Computed properties of AgScIrPt (F-43m)

This crystal was derived from MgScIrPt (F-43m) by replacing Mg by Ag.

Structure relaxed by r2SCAN in a DFT program. Relaxed separately: the hybrid HSE06.

Computing times, on virtual CPUs of a shared AMD EPYC server
Method | k-points | One run
r2SCAN | 11×11×11 | 30 s on 1 CPU
r2SCAN+rVV10 | 11×11×11 | 22 s on 1 CPU
HSE06 | 9×9×9 | 40 s on 6 CPUs
One run is the wall time to compute the 4-atom cell from scratch, at fixed geometry with those k-points, plus any analysis of its bands, orbitals and charges, which differs between methods.

A machine-learned potential finds that this structure, once disturbed, distorts and gains at least 71 meV per atom. The plasma energy is the unscreened one, from the bands' slopes on the Fermi surface, which was sampled on a fine grid of its own, and not on the k-mesh. It is not the plasmon's energy, which is shifted by transitions between bands. Among metals that have been measured, Drude fits to optical data mostly come within 10% of such values for simple and noble metals. They are up to about 40% lower for transition metals and their compounds, and lower still for strongly correlated ones. Spin-orbit coupling can matter with Ir and Pt: in tests on metals with 5d elements, it lowered the plasma energy by 5% typically and 17% at most. The product ρλ of resistivity and mean free path follows from the Fermi surface alone, which was sampled on a fine grid of its own, and not on the k-mesh. It assumes one mean free path λ for all electrons, and gives neither ρ nor λ by itself. The smaller it is, the less resistivity a thin film's or wire's surfaces add. As a guide to real films it is rough: among metals that have been measured, fits to resistivity against thickness match it for some, and are larger for most, at times tenfold. Spin-orbit coupling can matter with Ir and Pt: in tests on W and Pt, it raised ρλ by 10 to 25%. HSE06 tends to make a metal's bands too wide and its moments too large, so a GGA is often nearer to measurement.

The crystal is cubic (F-43m). Its primitive cell in extended XYZ format, in Å:
4
Lattice="0 3.2021 3.2021 3.2021 0 3.2021 3.2021 3.2021 0" pbc="T T T"
Ag 3.202 3.202 3.202
Sc 0 0 0
Ir 4.803 4.803 4.803
Pt 1.601 1.601 1.601

At 0 K, PBEsol in a DFT program finds it unstable against strain.

Method | Formation energy (eV/atom) | Volume per atom (Å³) | Drude plasma energy (mean over directions), in eV | Resistivity times mean free path, ρλ (mean over directions), in 10⁻¹⁶ Ω m²
r2SCAN | −0.459 | 16.42 | 5.65 | 10.1
HSE06 | −0.507 | 16.40 | n/a | n/a

It has no band gap in r2SCAN. It has none in HSE06 either.